Relaxed structures: ZrCl4

One point defect at a time was put into ZrCl4: Cl vacancy (2-fold site); Zr vacancy. The perfect cell has 30 atoms. Its lattice was held, and the atoms relaxed.

ZrCl4 (started in P2/c), relaxed in optB88-vdW (SIESTA):
{"group": "P-1", "cell": {"a": 6.218, "b": 6.294, "c": 7.368, "alpha": 90.0, "beta": 90.0, "gamma": 108.81}, "sites": [["Cl", "2i", 0.0034, 0.7668, 0.8901], ["Cl", "2i", 0.0128, 0.7418, 0.3698], ["Cl", "2i", 0.4871, 0.2581, 0.3698], ["Cl", "2i", 0.4966, 0.2332, 0.8901], ["Zr", "2i", 0.25, 0.9999, 0.1684]]}

A neutral Cl vacancy (2-fold site) in ZrCl4 (P2/c), 30-atom cell, spin-polarized, relaxed in PBE+D3(BJ) (VASP):
29
Lattice="-6.2085 0.0028 7.4065 -2.0235 5.9933 -7.4065 -4.185 -5.9906 -7.4065" pbc="T T T"
Cl -5.601 -1.488 -10.161
Zr -4.628 -0.021 -8.649
Cl -4.962 -4.461 -8.377
Cl -6.757 1.3 -8.186
Cl -9.724 1.222 -6.659
Cl -5.764 -1.394 -6.631
Cl -3.621 1.345 -6.594
Zr -7.591 0.16 -6.017
Cl -8.668 -1.567 -4.892
Cl -4.662 -4.396 -4.834
Cl -4.406 4.499 -4.776
Cl -2.525 -1.554 -4.696
Cl -6.752 1.604 -4.459
Cl -5.595 -1.516 -2.653
Cl -9.944 1.557 -2.696
Cl -7.574 4.445 -2.714
Cl -7.767 -4.554 -2.605
Cl -3.806 1.601 -2.648
Zr -9.19 -5.828 -1.233
Zr -4.635 0.013 -1.158
Cl -2.594 -1.385 -0.866
Cl -8.841 -1.412 -0.81
Cl -6.731 1.359 -0.752
Cl -7.629 4.567 0.736
Cl -5.761 -1.429 0.83
Cl -3.657 1.278 0.885
Zr -1.404 0.028 1.106
Zr -7.763 -0.014 1.259
Cl -6.859 1.507 2.764

A neutral Cl vacancy (2-fold site) in ZrCl4 (P2/c), 30-atom cell, spin-polarized, relaxed in optB88-vdW (SIESTA):
29
Lattice="-6.2177 0.0026 7.368 -2.0264 5.9586 -7.368 -4.1913 -5.956 -7.368" pbc="T T T"
Cl -5.574 -1.534 -10.166
Zr -4.668 -0.035 -8.618
Zr -10.849 0.165 -8.551
Cl -6.788 1.319 -8.255
Cl -4.728 -4.534 -8.203
Cl -5.857 -1.437 -6.672
Cl -3.661 1.319 -6.513
Cl -9.862 1.499 -6.514
Zr -7.83 0.06 -6.187
Cl -8.843 -1.628 -4.923
Cl -4.763 -4.4 -4.669
Cl -4.468 4.404 -4.677
Cl -2.505 -1.572 -4.601
Cl -6.914 1.542 -4.634
Cl -7.748 -4.386 -2.713
Cl -5.636 -1.469 -2.74
Cl -9.925 1.556 -2.672
Cl -3.781 1.636 -2.642
Cl -7.232 4.326 -2.586
Zr -4.676 0.017 -1.205
Cl -8.845 -1.409 -0.802
Cl -2.613 -1.371 -0.839
Cl -6.737 1.388 -0.732
Cl -5.739 -1.408 0.82
Cl -7.704 4.592 0.79
Cl -3.611 1.351 0.853
Zr -1.506 0.003 1.218
Zr -7.791 -0.026 1.279
Cl -6.843 1.474 2.8
